Relaxed structures: W3MoS7Te

In W3MoS7Te, one S atom in 28 (site 2 of 7) was replaced by Cl or As. All runs used one cell of 48 atoms, in which the atoms and the lattice relaxed.

W3MoS7Te (P3m1), relaxed in rVV10 (our DFT code):
{"group": "P3m1", "cell": {"a": 3.258, "c": 25.393}, "sites": [["Mo", "1c", "2/3", "1/3", 0.1208], ["S", "1a", 0, 0, 0.0593], ["S", "1a", 0, 0, 0.1824], ["S", "1a", 0, 0, 0.5713], ["S", "1a", 0, 0, 0.6949], ["S", "1c", "2/3", "1/3", 0.3022], ["S", "1c", "2/3", "1/3", 0.8154], ["S", "1c", "2/3", "1/3", 0.939], ["Te", "1c", "2/3", "1/3", 0.4414], ["W", "1a", 0, 0, 0.363], ["W", "1a", 0, 0, 0.8772], ["W", "1c", "2/3", "1/3", 0.6331]]}

W3MoS7Te (P3m1), relaxed in SCAN+rVV10 (VASP):
{"group": "P3m1", "cell": {"a": 3.2, "c": 25.474}, "sites": [["Mo", "1b", "1/3", "2/3", 0.8771], ["S", "1b", "1/3", "2/3", 0.0627], ["S", "1b", "1/3", "2/3", 0.1841], ["S", "1b", "1/3", "2/3", 0.6953], ["S", "1c", "2/3", "1/3", 0.3088], ["S", "1c", "2/3", "1/3", 0.4302], ["S", "1c", "2/3", "1/3", 0.8164], ["S", "1c", "2/3", "1/3", 0.9377], ["Te", "1b", "1/3", "2/3", 0.5592], ["W", "1b", "1/3", "2/3", 0.3695], ["W", "1c", "2/3", "1/3", 0.1234], ["W", "1c", "2/3", "1/3", 0.6356]]}

Cl substituting for S (site 2 of 7) in W3MoS7Te (P3m1), 1 in 28, spin-polarized, relaxed in rVV10 (our DFT code):
{"group": "P3m1", "cell": {"a": 6.527, "c": 25.381}, "sites": [["Cl", "1a", 0, 0, 0.0542], ["Mo", "1b", "1/3", "2/3", 0.1215], ["Mo", "3d", 0.3414, 0.1707, 0.1214], ["S", "1a", 0, 0, 0.1809], ["S", "1a", 0, 0, 0.5713], ["S", "1a", 0, 0, 0.6948], ["S", "1b", "1/3", "2/3", 0.3023], ["S", "1b", "1/3", "2/3", 0.8153], ["S", "1b", "1/3", "2/3", 0.939], ["S", "3d", 0, 0.5, 0.6948], ["S", "3d", 0.0003, 0.5001, 0.06], ["S", "3d", 0.3332, 0.1666, 0.8154], ["S", "3d", 0.3333, 0.1666, 0.3023], ["S", "3d", 0.3336, 0.1668, 0.9389], ["S", "3d", 0.5, 0, 0.5713], ["S", "3d", 0.5012, 0.0024, 0.1832], ["Te", "1b", "1/3", "2/3", 0.4415], ["Te", "3d", 0.3333, 0.1667, 0.4415], ["W", "1a", 0, 0, 0.3631], ["W", "1a", 0, 0, 0.8771], ["W", "1b", "1/3", "2/3", 0.633], ["W", "3d", 0.0002, 0.5001, 0.8771], ["W", "3d", 0.3333, 0.1667, 0.633], ["W", "3d", 0.5, 0, 0.3631]]}

Cl substituting for S (site 2 of 7) in W3MoS7Te (P3m1), 1 in 28, spin-polarized, relaxed in r2SCAN+D3(BJ) (our DFT code):
{"group": "P3m1", "cell": {"a": 6.43, "c": 25.217}, "sites": [["Cl", "1a", 0, 0, 0.0557], ["Mo", "1b", "1/3", "2/3", 0.1218], ["Mo", "3d", 0.3415, 0.1708, 0.1216], ["S", "1a", 0, 0, 0.1807], ["S", "1a", 0, 0, 0.5713], ["S", "1a", 0, 0, 0.6938], ["S", "1b", "1/3", "2/3", 0.3032], ["S", "1b", "1/3", "2/3", 0.8158], ["S", "1b", "1/3", "2/3", 0.9384], ["S", "3d", 0.0004, 0.5002, 0.0608], ["S", "3d", 0.3333, 0.1666, 0.8159], ["S", "3d", 0.3333, 0.1666, 0.3032], ["S", "3d", 0.3335, 0.1668, 0.9384], ["S", "3d", 0.5, 0, 0.6938], ["S", "3d", 0.5, 0, 0.5713], ["S", "3d", 0.5012, 0.0024, 0.1829], ["Te", "1b", "1/3", "2/3", 0.4409], ["Te", "3d", 0.3333, 0.1667, 0.4409], ["W", "1a", 0, 0, 0.3634], ["W", "1a", 0, 0, 0.8771], ["W", "1b", "1/3", "2/3", 0.6325], ["W", "3d", 0.0002, 0.5001, 0.8771], ["W", "3d", 0.3333, 0.1667, 0.6325], ["W", "3d", 0.5, 0, 0.3634]]}

As substituting for S (site 2 of 7) in W3MoS7Te (P3m1), 1 in 28, relaxed in rVV10 (our DFT code):
{"group": "P3m1", "cell": {"a": 6.537, "c": 25.28}, "sites": [["As", "1a", 0, 0, 0.0536], ["Mo", "1b", "1/3", "2/3", 0.1216], ["Mo", "3d", 0.3358, 0.1679, 0.1223], ["S", "1a", 0, 0, 0.1821], ["S", "1a", 0, 0, 0.571], ["S", "1a", 0, 0, 0.695], ["S", "1b", "1/3", "2/3", 0.3013], ["S", "1b", "1/3", "2/3", 0.8158], ["S", "1b", "1/3", "2/3", 0.9397], ["S", "3d", 0, 0.5, 0.695], ["S", "3d", 0.0036, 0.5018, 0.1833], ["S", "3d", 0.3329, 0.1665, 0.9397], ["S", "3d", 0.3334, 0.1667, 0.3013], ["S", "3d", 0.3335, 0.1667, 0.8158], ["S", "3d", 0.5, 0, 0.571], ["S", "3d", 0.5003, 0.0005, 0.0606], ["Te", "1b", "1/3", "2/3", 0.4407], ["Te", "3d", 0.3333, 0.1666, 0.4407], ["W", "1a", 0, 0, 0.3619], ["W", "1a", 0, 0, 0.8776], ["W", "1b", "1/3", "2/3", 0.633], ["W", "3d", 0, 0.5, 0.3619], ["W", "3d", 0.3333, 0.1667, 0.633], ["W", "3d", 0.5001, 0.0001, 0.8777]]}

As substituting for S (site 2 of 7) in W3MoS7Te (P3m1), 1 in 28, relaxed in r2SCAN+D3(BJ) (our DFT code):
{"group": "P3m1", "cell": {"a": 6.438, "c": 25.066}, "sites": [["As", "1a", 0, 0, 0.0545], ["Mo", "1b", "1/3", "2/3", 0.1215], ["Mo", "3d", 0.3357, 0.1678, 0.1223], ["S", "1a", 0, 0, 0.1818], ["S", "1a", 0, 0, 0.571], ["S", "1a", 0, 0, 0.6942], ["S", "1b", "1/3", "2/3", 0.3016], ["S", "1b", "1/3", "2/3", 0.8168], ["S", "1b", "1/3", "2/3", 0.9399], ["S", "3d", 0, 0.5, 0.6942], ["S", "3d", 0.0035, 0.5017, 0.1829], ["S", "3d", 0.3328, 0.1664, 0.9399], ["S", "3d", 0.3334, 0.1667, 0.3016], ["S", "3d", 0.3335, 0.1667, 0.8167], ["S", "3d", 0.5, 0, 0.571], ["S", "3d", 0.5003, 0.0006, 0.0609], ["Te", "1b", "1/3", "2/3", 0.4398], ["Te", "3d", 0.3333, 0.1666, 0.4398], ["W", "1a", 0, 0, 0.3618], ["W", "1a", 0, 0, 0.8782], ["W", "1b", "1/3", "2/3", 0.6326], ["W", "3d", 0, 0.5, 0.3618], ["W", "3d", 0.3333, 0.1667, 0.6326], ["W", "3d", 0.5001, 0.0001, 0.8783]]}

As substituting for S (site 2 of 7) in W3MoS7Te (P3m1), 1 in 28, relaxed in SCAN+rVV10 (VASP):
{"group": "P3m1", "cell": {"a": 6.42, "c": 25.301}, "sites": [["As", "1a", 0, 0, 0.0558], ["Mo", "1b", "1/3", "2/3", 0.1229], ["Mo", "3d", 0.3356, 0.1678, 0.1234], ["S", "1a", 0, 0, 0.1825], ["S", "1a", 0, 0, 0.5726], ["S", "1a", 0, 0, 0.6945], ["S", "1b", "1/3", "2/3", 0.3017], ["S", "1b", "1/3", "2/3", 0.816], ["S", "1b", "1/3", "2/3", 0.9378], ["S", "3d", 0, 0.5, 0.5726], ["S", "3d", 0.0034, 0.5017, 0.1836], ["S", "3d", 0.333, 0.1665, 0.9378], ["S", "3d", 0.3334, 0.1667, 0.8159], ["S", "3d", 0.3334, 0.1667, 0.3017], ["S", "3d", 0.5, 0, 0.6945], ["S", "3d", 0.5001, 0.0002, 0.0625], ["Te", "1b", "1/3", "2/3", 0.4383], ["Te", "3d", 0.3333, 0.1666, 0.4383], ["W", "1a", 0, 0, 0.3613], ["W", "1a", 0, 0, 0.8768], ["W", "1b", "1/3", "2/3", 0.6335], ["W", "3d", 0, 0.5, 0.3613], ["W", "3d", 0.3333, 0.1667, 0.6335], ["W", "3d", 0.5001, 0.0001, 0.8769]]}

As substituting for S (site 2 of 7) in W3MoS7Te (P3m1), 1 in 28, relaxed in HSE06+D3(BJ) (our DFT code):
{"group": "P3m1", "cell": {"a": 6.331, "c": 24.048}, "sites": [["As", "1a", 0, 0, 0.052], ["Mo", "1b", "1/3", "2/3", 0.1217], ["Mo", "3d", 0.3358, 0.1679, 0.1224], ["S", "1a", 0, 0, 0.1843], ["S", "1a", 0, 0, 0.5674], ["S", "1a", 0, 0, 0.6959], ["S", "1b", "1/3", "2/3", 0.2998], ["S", "1b", "1/3", "2/3", 0.814], ["S", "1b", "1/3", "2/3", 0.9424], ["S", "3d", 0, 0.5, 0.6959], ["S", "3d", 0.0035, 0.5017, 0.1854], ["S", "3d", 0.3323, 0.1661, 0.9424], ["S", "3d", 0.3334, 0.1667, 0.2998], ["S", "3d", 0.3337, 0.1669, 0.8139], ["S", "3d", 0.5, 0, 0.5674], ["S", "3d", 0.5004, 0.0009, 0.0587], ["Te", "1b", "1/3", "2/3", 0.4439], ["Te", "3d", 0.3333, 0.1666, 0.4438], ["W", "1a", 0, 0, 0.3627], ["W", "1a", 0, 0, 0.8779], ["W", "1b", "1/3", "2/3", 0.6316], ["W", "3d", 0, 0.5, 0.3627], ["W", "3d", 0.3333, 0.1667, 0.6316], ["W", "3d", 0.5001, 0.0002, 0.8782]]}
